Relaxed structures: HgSO4

In HgSO4, every O atom was replaced by Se or Te. Each began in the structure of HgSO4, and the atoms and the lattice relaxed within its symmetry.

HgSO4 (Pmn21), relaxed in PBE:
{"group": "Pmn2_1", "cell": {"a": 6.542, "b": 5.051, "c": 5.078}, "sites": [["Hg", "2a", 0, 0.202, 0.2363], ["O", "2a", 0, 0.4, 0.6705], ["O", "2a", 0, 0.709, 0.0349], ["O", "4b", 0.1795, 0.8302, 0.6209], ["S", "2a", 0, 0.6845, 0.7444]]}

HgSTe4 (Pmmn), unstable to distortion according to a learned potential, relaxed in r2SCAN:
{"group": "Pmmn", "origin": 2, "cell": {"a": 6.104, "b": 8.666, "c": 7.496}, "sites": [["Hg", "2a", 0.25, 0.25, 0.6599], ["S", "2b", 0.25, 0.75, 0.7234], ["Te", "2a", 0.25, 0.25, 0.2338], ["Te", "2b", 0.25, 0.75, 0.4002], ["Te", "4e", 0.25, 0.007, 0.9777]]}
